Relaxed structures: Nb5O12

Biaxial strain was applied to Nb5O12 in the (100) plane. Positive strain is tensile. The atoms and the rest of the lattice relaxed, so that the only stress is the imposed one.

Nb5O12 (C2), -0.8% biaxial strain in the (100) plane, relaxed in PBE:
{"group": "C2", "cell": {"a": 11.571, "b": 7.899, "c": 6.566, "beta": 107.72}, "sites": [["Nb", "2b", 0, 0.957, 0.5], ["Nb", "4c", 0.2122, 0.5797, 0.4919], ["Nb", "4c", 0.2451, 0.9326, 0.9731], ["O", "4c", 0.0821, 0.9503, 0.8141], ["O", "4c", 0.1196, 0.7725, 0.4764], ["O", "4c", 0.1235, 0.1198, 0.4548], ["O", "4c", 0.1589, 0.4761, 0.2186], ["O", "4c", 0.1938, 0.4401, 0.7095], ["O", "4c", 0.245, 0.1992, 0.0216]]}

Nb5O12 (C2), +0.8% biaxial strain in the (100) plane, relaxed in PBE:
{"group": "C2", "cell": {"a": 11.442, "b": 8.026, "c": 6.672, "beta": 108.42}, "sites": [["Nb", "2b", 0, 0.9534, 0.5], ["Nb", "4c", 0.2087, 0.5773, 0.486], ["Nb", "4c", 0.2489, 0.9304, 0.9757], ["O", "4c", 0.0843, 0.9486, 0.8108], ["O", "4c", 0.1201, 0.7717, 0.4723], ["O", "4c", 0.1249, 0.1161, 0.4589], ["O", "4c", 0.1558, 0.4734, 0.2151], ["O", "4c", 0.1913, 0.4514, 0.7105], ["O", "4c", 0.2427, 0.2033, 0.0109]]}

Nb5O12 (C2), +1.6% biaxial strain in the (100) plane, relaxed in PBE:
{"group": "C2", "cell": {"a": 11.386, "b": 8.09, "c": 6.725, "beta": 108.73}, "sites": [["Nb", "2b", 0, 0.9513, 0.5], ["Nb", "4c", 0.2074, 0.5762, 0.4849], ["Nb", "4c", 0.2494, 0.4298, 0.0236], ["O", "4c", 0.0854, 0.9479, 0.8092], ["O", "4c", 0.1202, 0.7708, 0.4714], ["O", "4c", 0.1253, 0.1137, 0.4599], ["O", "4c", 0.1548, 0.4738, 0.2142], ["O", "4c", 0.1905, 0.4554, 0.7116], ["O", "4c", 0.2413, 0.2057, 0.0079]]}

Nb5O12 (C2), +1.6% biaxial strain in the (100) plane, other dimensions held, relaxed in PBE:
{"group": "C2", "cell": {"a": 11.521, "b": 8.09, "c": 6.725, "beta": 108.37}, "sites": [["Nb", "2b", 0, 0.9495, 0.5], ["Nb", "4c", 0.2106, 0.578, 0.487], ["Nb", "4c", 0.2476, 0.9303, 0.9746], ["O", "4c", 0.0847, 0.9471, 0.809], ["O", "4c", 0.1204, 0.7698, 0.4731], ["O", "4c", 0.1239, 0.1133, 0.4605], ["O", "4c", 0.1594, 0.4744, 0.2179], ["O", "4c", 0.1959, 0.4552, 0.7136], ["O", "4c", 0.2417, 0.2062, 0.0084]]}
